Relaxed structures from a DFT study of interstitial Na in AlN (P63mc)

They can include metastable forms and reference structures, such as a clean host or a free molecule. Learned potentials proposed many of the starting structures, and made any amorphous part.

A periodic cell (Al32N32Na, charge +1), relaxed in r2SCAN:
65
Lattice="7.7677 2.6908 -4.9791 -1.5535 8.0724 -4.9791 7.7677 2.6908 4.9791" pbc="T T T"
Na 6.217 10.762 -9.094
N 7.799 9.849 -8.053
N 4.628 9.854 -8.055
Al 6.212 8.911 -7.407
Al 3.094 8.959 -7.446
N 4.69 6.275 -5.564
N 7.77 6.375 -5.608
N 9.318 8.972 -5.555
N 10.793 11.611 -5.607
N 3.104 8.961 -5.547
N 6.202 8.983 -5.535
Al 7.765 4.655 -5.075
Al 12.281 12.476 -5.076
Al 4.662 4.485 -4.968
Al 3.146 7.163 -4.976
Al 6.208 7.198 -4.956
Al 9.336 7.194 -4.973
Al 10.867 9.845 -4.973
Al 4.646 9.876 -4.954
Al 7.767 9.867 -4.959
N 1.563 4.486 -3.086
N 4.644 4.495 -3.069
N 7.763 4.519 -3.077
N 10.878 4.494 -3.081
N 3.11 7.167 -3.087
N 6.216 7.181 -3.065
N 9.325 7.166 -3.081
N 12.424 7.178 -3.067
N 4.653 9.865 -3.051
N 7.778 9.861 -3.055
N 10.886 9.869 -3.082
N 13.975 9.858 -3.079
Al 3.103 3.587 -2.483
Al 1.572 6.268 -2.474
Al 4.66 6.284 -2.483
Al 7.77 6.295 -2.467
Al 10.881 6.278 -2.484
Al 3.087 8.953 -2.523
Al 6.216 8.971 -2.485
Al 9.351 8.953 -2.523
Al 12.431 8.963 -2.483
Al 6.156 3.621 -2.428
Al 9.371 3.621 -2.427
N 1.546 0.892 -0.578
N 3.103 3.59 -0.586
N 6.201 3.596 -0.556
N 9.303 3.591 -0.556
N 4.658 6.282 -0.586
N 7.773 6.286 -0.569
N 10.892 6.256 -0.585
N 13.991 6.274 -0.577
N 9.409 8.918 -0.632
N 6.215 8.98 -0.58
Al 7.918 9.779 -0.097
Al 3.103 1.8 0.005
Al 4.646 4.494 0.02
Al 7.753 4.493 0.024
Al 10.852 4.479 0.023
Al 9.351 7.148 0.003
Al 6.208 7.178 0.007
N 7.766 4.492 1.927
N 10.871 4.482 1.913
Al 6.207 3.593 2.495
Al 9.322 3.586 2.496
Al 7.772 6.303 2.455

A periodic cell (Al78N78Na, charge +1), relaxed in r2SCAN:
157
Lattice="10.8748 2.6908 4.9791 6.2141 5.3816 -9.9581 -1.5535 8.0724 9.9581" pbc="T T T"
Na 6.213 5.382 -9.096
Al 7.823 6.315 -7.407
N 10.85 6.272 -5.565
N 4.654 6.28 -5.542
N 7.761 6.282 -5.54
Al 4.652 4.481 -4.957
Al 7.77 4.483 -4.954
Al 6.208 7.184 -4.957
Al 9.319 7.18 -4.957
Al 12.382 7.172 -4.973
N 4.658 4.488 -3.065
N 7.766 4.485 -3.062
N 6.212 7.178 -3.066
N 9.32 7.172 -3.066
N 12.418 7.173 -3.075
N 15.505 7.159 -3.084
N 7.771 9.853 -3.085
N 10.871 9.867 -3.079
N 13.961 9.879 -3.074
Al 3.105 3.592 -2.481
Al 6.212 3.59 -2.479
Al 4.658 6.282 -2.477
Al 7.764 6.279 -2.478
Al 10.869 6.273 -2.474
Al 13.961 6.267 -2.472
Al 6.216 8.971 -2.483
Al 9.325 8.964 -2.487
Al 12.414 8.969 -2.484
Al 15.473 9.005 -2.43
N 1.542 0.892 -0.575
N 3.102 3.593 -0.58
N 6.211 3.59 -0.583
N 4.659 6.284 -0.58
N 7.766 6.278 -0.582
N 10.879 6.276 -0.574
N 13.98 6.276 -0.58
N 6.219 8.974 -0.582
N 9.336 8.956 -0.591
N 12.433 8.97 -0.588
N 7.864 11.606 -0.634
N 4.663 11.675 -0.574
N 10.896 11.653 -0.593
N 13.991 11.661 -0.586
Al 6.375 12.467 -0.101
Al 3.112 1.799 0.008
Al 1.574 4.529 0.009
Al 4.662 4.49 0.009
Al 7.762 4.486 0.009
Al 10.875 4.485 0.015
Al 3.112 7.186 0.012
Al 6.215 7.175 0.009
Al 9.32 7.171 -0.001
Al 12.432 7.181 0.003
Al 7.793 9.83 0.005
Al 4.664 9.863 0.012
Al 10.88 9.861 0.003
Al 13.972 9.874 0.021
Al 9.367 12.553 0.003
Al 12.438 12.55 0
N -0.004 1.829 1.894
N 3.121 1.806 1.907
N 1.556 4.493 1.906
N 4.664 4.49 1.907
N 7.766 4.484 1.909
N 10.875 4.497 1.927
N 3.107 7.176 1.911
N 6.219 7.175 1.907
N 9.313 7.186 1.894
N 12.438 7.19 1.898
N 4.662 9.847 1.912
N 7.769 9.867 1.9
N 10.875 9.862 1.901
N 13.983 9.874 1.913
N 6.242 12.543 1.896
N 12.425 12.542 1.896
N 9.327 12.554 1.9
N 15.536 12.558 1.911
Al 12.397 14.332 2.449
Al 3.114 3.6 2.495
Al 6.212 3.586 2.491
Al 9.315 3.592 2.49
Al 1.553 6.285 2.501
Al 4.665 6.282 2.493
Al 7.77 6.279 2.492
Al 10.875 6.318 2.452
Al 3.1 8.963 2.5
Al 6.224 8.96 2.5
Al 9.321 8.974 2.495
Al 12.431 8.98 2.498
Al 10.874 11.649 2.496
Al 7.785 11.651 2.51
Al 13.982 11.664 2.5
Al 9.324 14.348 2.495
Al 4.661 11.593 2.553
N 12.331 14.296 4.348
N -0.001 3.591 4.398
N 3.109 3.584 4.393
N 6.214 3.581 4.394
N 9.332 3.582 4.403
N 1.556 6.277 4.402
N 4.667 6.278 4.391
N 7.774 6.279 4.394
N 10.875 6.393 4.35
N 3.107 8.972 4.398
N 6.214 8.971 4.399
N 9.309 8.989 4.394
N 12.433 8.996 4.396
N 10.857 11.648 4.395
N 4.659 11.657 4.42
N 7.761 11.663 4.402
N 13.98 11.673 4.401
Al 10.873 4.67 4.877
Al 13.822 15.157 4.876
Al 1.557 4.479 4.979
Al 4.66 4.488 4.981
Al 7.76 4.488 4.985
Al 3.116 7.176 4.976
Al 6.216 7.176 4.985
Al 9.299 7.217 4.986
Al 1.555 9.865 4.991
Al 4.661 9.855 5.003
Al 7.76 9.874 4.995
Al 10.867 9.866 4.991
Al 12.401 12.521 4.989
Al 9.314 12.554 4.993
N 0.011 7.171 6.905
N 3.122 7.179 6.871
N 6.217 7.182 6.884
N 9.32 7.187 6.883
N 1.554 9.869 6.89
N 4.659 9.866 6.896
N 7.764 9.87 6.895
N 10.871 9.867 6.892
N 9.318 12.555 6.893
N 12.42 12.551 6.886
Al 1.588 6.26 7.427
Al 4.67 6.278 7.467
Al 7.765 6.293 7.475
Al 10.873 6.303 7.484
Al 0.006 8.975 7.471
Al 3.106 8.967 7.473
Al 6.213 8.972 7.481
Al 9.317 8.978 7.486
Al 7.765 11.661 7.488
Al 10.867 11.657 7.487
N 3.102 8.962 9.372
N 6.213 8.968 9.383
N 9.321 8.972 9.389
N 7.767 11.66 9.39
N 10.874 11.659 9.39
Al 9.322 7.177 9.97
Al 4.654 9.871 9.955
Al 7.764 9.866 9.972
Al 10.879 9.864 9.972
N 4.649 9.868 11.851
N 7.759 9.861 11.884
Al 9.323 8.964 12.451

A periodic cell (Al32N32Na, charge +1), relaxed in r2SCAN:
65
Lattice="7.7677 2.6908 -4.9791 -1.5535 8.0724 -4.9791 7.7677 2.6908 4.9791" pbc="T T T"
N 4.632 9.897 -7.871
N 7.881 9.908 -7.922
Al 6.267 8.961 -7.71
Al 3.094 8.943 -7.42
N 9.422 8.94 -5.568
N 10.932 11.679 -5.561
N 4.654 6.238 -5.541
N 7.857 6.231 -5.545
N 3.086 8.942 -5.542
N 6.267 8.97 -5.416
Al 6.257 7.066 -5.11
Al 4.605 9.911 -5.107
Al 7.919 9.922 -5.132
Al 7.807 4.453 -4.953
Al 3.125 7.161 -4.955
Al 0.054 7.174 -4.877
Al 9.373 7.165 -4.949
Al 10.924 9.856 -4.942
Al 12.424 12.631 -4.77
Al 6.317 9.002 -3.451
N 6.241 7.15 -3.162
N 4.671 9.861 -3.163
N 7.87 9.89 -3.179
N 4.682 4.434 -3.087
N 1.594 4.473 -3.069
N 7.781 4.49 -3.057
N 10.862 4.521 -3.094
N 3.172 7.184 -3.053
N 9.342 7.183 -3.055
N 12.455 7.155 -3.055
N 10.918 9.856 -3.054
N 14.033 9.769 -2.892
Al 4.697 6.18 -2.554
Al 3.048 9.014 -2.554
Al 3.134 3.56 -2.475
Al 9.343 3.632 -2.465
Al 1.637 6.257 -2.465
Al 7.785 6.297 -2.472
Al 10.89 6.291 -2.474
Al 9.343 8.968 -2.473
Al 0.089 3.531 -2.437
Al 6.241 3.623 -2.433
Al 12.434 8.925 -2.44
Na 5.089 8.3 -1.578
N 1.576 0.859 -0.575
N 3.151 3.584 -0.581
N 6.244 3.637 -0.565
N 9.368 3.639 -0.591
N 4.737 6.29 -0.587
N 7.798 6.28 -0.558
N 10.899 6.271 -0.582
N 14.014 6.262 -0.565
N 9.338 8.967 -0.568
Al 3.104 1.796 -0.004
Al 4.686 4.496 0.029
Al 7.811 4.487 0.028
Al 10.914 4.497 0.024
Al 12.445 7.141 -0.003
Al 9.355 7.171 0.011
N 6.236 8.954 0.056
Al 6.305 7.095 0.209
N 7.807 4.45 1.92
N 10.893 4.468 1.92
Al 6.253 3.556 2.5
Al 9.348 3.551 2.501

A periodic cell (Al32N32Na, charge +1), relaxed in HSE06:
65
Lattice="7.7677 2.6908 -4.9791 -1.5535 8.0724 -4.9791 7.7677 2.6908 4.9791" pbc="T T T"
N 4.63 9.855 -8.057
N 7.795 9.851 -8.057
Al 6.21 8.911 -7.405
Al 3.095 8.96 -7.447
N 4.693 6.273 -5.563
N 7.769 6.381 -5.609
N 9.316 8.973 -5.557
N 10.786 11.608 -5.609
N 3.104 8.962 -5.549
N 6.202 8.986 -5.534
Al 7.765 4.662 -5.078
Al 12.274 12.471 -5.079
Al 4.666 4.482 -4.968
Al 3.15 7.164 -4.978
Al 6.206 7.202 -4.954
Al 9.337 7.196 -4.975
Al 10.865 9.843 -4.975
Al 4.645 9.874 -4.953
Al 7.767 9.867 -4.956
Na 7.768 2.691 -4.109
N 1.564 4.489 -3.088
N 4.644 4.495 -3.069
N 7.762 4.518 -3.078
N 10.876 4.494 -3.081
N 3.109 7.165 -3.088
N 6.216 7.181 -3.063
N 9.326 7.164 -3.083
N 12.426 7.177 -3.067
N 7.778 9.861 -3.053
N 10.887 9.869 -3.083
N 13.975 9.861 -3.081
N 4.652 9.865 -3.05
Al 3.102 3.586 -2.482
Al 1.569 6.27 -2.476
Al 4.659 6.285 -2.482
Al 7.771 6.294 -2.468
Al 10.883 6.279 -2.484
Al 3.087 8.952 -2.526
Al 6.215 8.971 -2.483
Al 9.352 8.952 -2.526
Al 12.433 8.963 -2.484
Al 6.154 3.622 -2.425
Al 9.37 3.621 -2.426
N 1.541 0.888 -0.575
N 3.103 3.587 -0.584
N 6.202 3.595 -0.554
N 9.301 3.59 -0.555
N 4.66 6.282 -0.585
N 7.773 6.286 -0.57
N 10.896 6.255 -0.584
N 13.996 6.271 -0.574
N 9.417 8.915 -0.633
N 6.215 8.986 -0.575
Al 7.926 9.775 -0.1
Al 3.101 1.796 0.004
Al 4.646 4.494 0.02
Al 7.753 4.495 0.026
Al 10.848 4.479 0.025
Al 9.353 7.144 0.001
Al 6.21 7.18 0.004
N 7.765 4.494 1.929
N 10.871 4.481 1.915
Al 6.208 3.592 2.497
Al 9.321 3.587 2.497
Al 7.773 6.306 2.453

A periodic cell (Al32N32Na, net moment 1 μB), relaxed in HSE06:
65
Lattice="7.7677 2.6908 -4.9791 -1.5535 8.0724 -4.9791 7.7677 2.6908 4.9791" pbc="T T T"
Na 6.216 10.763 -9.104
N 4.572 9.818 -8.135
N 7.861 9.813 -8.139
Al 6.211 9.04 -7.368
N 4.696 6.261 -5.557
N 7.77 6.396 -5.63
N 9.309 8.976 -5.568
N 10.775 11.6 -5.63
N 3.102 8.962 -5.546
N 6.195 8.964 -5.483
Al 7.768 4.675 -5.097
Al 12.264 12.462 -5.096
Al 3.157 7.158 -4.979
Al 9.331 7.198 -4.979
Al 10.86 9.847 -4.979
Al 7.755 9.874 -4.953
Al 4.687 4.47 -4.944
Al 6.209 7.188 -4.946
Al 4.646 9.88 -4.942
N 7.765 4.586 -3.156
N 1.591 4.472 -3.091
N 10.828 4.469 -3.063
N 3.137 7.15 -3.091
N 6.215 7.183 -3.055
N 9.328 7.173 -3.087
N 12.408 7.188 -3.054
N 10.881 9.862 -3.087
N 13.973 9.916 -3.063
N 4.695 4.465 -3.039
N 4.631 9.866 -3.042
N 7.775 9.862 -3.049
Al 3.133 3.578 -2.472
Al 1.588 6.259 -2.497
Al 4.682 6.261 -2.473
Al 7.772 6.306 -2.479
Al 10.871 6.262 -2.48
Al 3.057 8.941 -2.534
Al 6.204 8.971 -2.494
Al 9.354 8.951 -2.532
Al 12.441 8.982 -2.48
Al 10.854 11.644 -2.479
Al 6.269 3.557 -2.386
Al 9.259 3.556 -2.389
N 9.432 8.905 -0.652
N 1.539 0.887 -0.598
N 3.098 3.584 -0.573
N 4.659 6.289 -0.573
N 7.772 6.287 -0.568
N 10.908 6.257 -0.578
N 13.999 6.269 -0.593
N 6.216 8.988 -0.598
N 6.177 3.609 -0.501
N 9.317 3.607 -0.503
Al 7.938 9.768 -0.117
Al 3.083 1.786 0.021
Al 4.631 4.502 0.035
Al 7.749 4.491 0.037
Al 10.862 4.483 0.033
Al 9.361 7.141 0
Al 6.209 7.2 0.021
N 7.754 4.511 1.937
N 10.869 4.481 1.924
Al 7.767 6.337 2.445
Al 6.195 3.599 2.489
Al 9.316 3.596 2.485

A periodic cell (Al32N32Na, charge +1), relaxed in DD-RSH-CAM:
65
Lattice="7.7677 2.6908 -4.9791 -1.5535 8.0724 -4.9791 7.7677 2.6908 4.9791" pbc="T T T"
N 4.631 9.856 -8.058
N 7.793 9.852 -8.057
Al 6.21 8.911 -7.405
Al 3.096 8.96 -7.448
N 4.691 6.273 -5.563
N 7.769 6.377 -5.607
N 9.316 8.973 -5.558
N 10.79 11.611 -5.607
N 3.104 8.962 -5.55
N 6.203 8.985 -5.536
Al 7.765 4.659 -5.077
Al 12.277 12.473 -5.078
Al 4.666 4.482 -4.968
Al 3.149 7.165 -4.978
Al 6.206 7.201 -4.955
Al 9.336 7.196 -4.975
Al 10.865 9.843 -4.975
Al 4.646 9.874 -4.954
Al 7.767 9.867 -4.957
Na 7.768 2.691 -4.107
N 1.563 4.489 -3.087
N 4.644 4.495 -3.069
N 7.762 4.516 -3.079
N 10.877 4.494 -3.08
N 3.109 7.166 -3.088
N 6.215 7.18 -3.064
N 9.326 7.165 -3.083
N 12.426 7.177 -3.067
N 4.652 9.865 -3.051
N 7.778 9.861 -3.053
N 10.887 9.869 -3.083
N 13.975 9.861 -3.08
Al 3.101 3.587 -2.482
Al 1.568 6.271 -2.477
Al 4.659 6.285 -2.482
Al 7.771 6.293 -2.469
Al 10.883 6.279 -2.484
Al 3.087 8.952 -2.524
Al 6.216 8.971 -2.483
Al 9.351 8.953 -2.524
Al 12.433 8.963 -2.484
Al 6.154 3.622 -2.425
Al 9.371 3.621 -2.426
N 1.541 0.888 -0.575
N 3.103 3.588 -0.584
N 6.202 3.595 -0.555
N 9.302 3.59 -0.556
N 4.659 6.283 -0.584
N 7.773 6.285 -0.571
N 10.895 6.256 -0.584
N 13.996 6.271 -0.574
N 9.412 8.917 -0.631
N 6.215 8.985 -0.575
Al 7.923 9.777 -0.099
Al 3.102 1.796 0.004
Al 4.646 4.493 0.02
Al 7.754 4.494 0.026
Al 10.849 4.48 0.024
Al 9.352 7.145 0.001
Al 6.21 7.179 0.004
N 7.766 4.493 1.928
N 10.872 4.482 1.915
Al 6.209 3.591 2.496
Al 9.321 3.587 2.497
Al 7.773 6.305 2.455

A periodic cell (Al32N32Na, net moment 1 μB), relaxed in DD-RSH-CAM:
65
Lattice="7.7677 2.6908 -4.9791 -1.5535 8.0724 -4.9791 7.7677 2.6908 4.9791" pbc="T T T"
N 7.801 9.847 -8.069
N 4.629 9.85 -8.066
Al 3.098 8.959 -7.452
Al 6.21 8.928 -7.396
N 4.689 6.272 -5.561
N 7.765 6.391 -5.619
N 3.101 8.965 -5.55
N 9.316 8.973 -5.561
N 10.776 11.607 -5.619
N 6.2 8.982 -5.521
Al 7.769 4.673 -5.082
Al 12.266 12.463 -5.082
Al 4.672 4.478 -4.964
Al 3.149 7.166 -4.978
Al 6.204 7.198 -4.95
Al 9.334 7.194 -4.977
Al 10.865 9.847 -4.976
Al 4.645 9.874 -4.953
Al 7.766 9.868 -4.96
Na 7.768 2.691 -4.117
N 1.571 4.485 -3.088
N 4.655 4.488 -3.062
N 7.766 4.521 -3.087
N 10.87 4.491 -3.079
N 3.116 7.16 -3.087
N 6.217 7.179 -3.059
N 9.327 7.165 -3.084
N 12.424 7.178 -3.062
N 7.779 9.86 -3.055
N 10.887 9.867 -3.084
N 13.974 9.868 -3.079
N 4.65 9.864 -3.049
Al 3.109 3.585 -2.479
Al 1.569 6.27 -2.483
Al 4.664 6.279 -2.479
Al 7.772 6.292 -2.473
Al 10.88 6.277 -2.482
Al 3.081 8.95 -2.53
Al 6.215 8.971 -2.485
Al 9.353 8.951 -2.527
Al 12.432 8.966 -2.482
Al 6.173 3.612 -2.413
Al 9.355 3.613 -2.417
N 1.539 0.888 -0.581
N 3.102 3.589 -0.583
N 4.658 6.284 -0.583
N 7.769 6.287 -0.571
N 10.895 6.258 -0.582
N 13.998 6.27 -0.576
N 9.423 8.911 -0.638
N 6.215 8.987 -0.581
N 6.196 3.599 -0.538
N 9.304 3.595 -0.542
Al 7.933 9.771 -0.105
Al 3.093 1.795 0.006
Al 4.643 4.495 0.025
Al 7.753 4.495 0.026
Al 10.851 4.483 0.029
Al 9.351 7.144 0.001
Al 6.207 7.188 0.006
N 7.765 4.495 1.929
N 10.874 4.481 1.921
Al 7.772 6.311 2.449
Al 6.207 3.592 2.497
Al 9.321 3.587 2.494
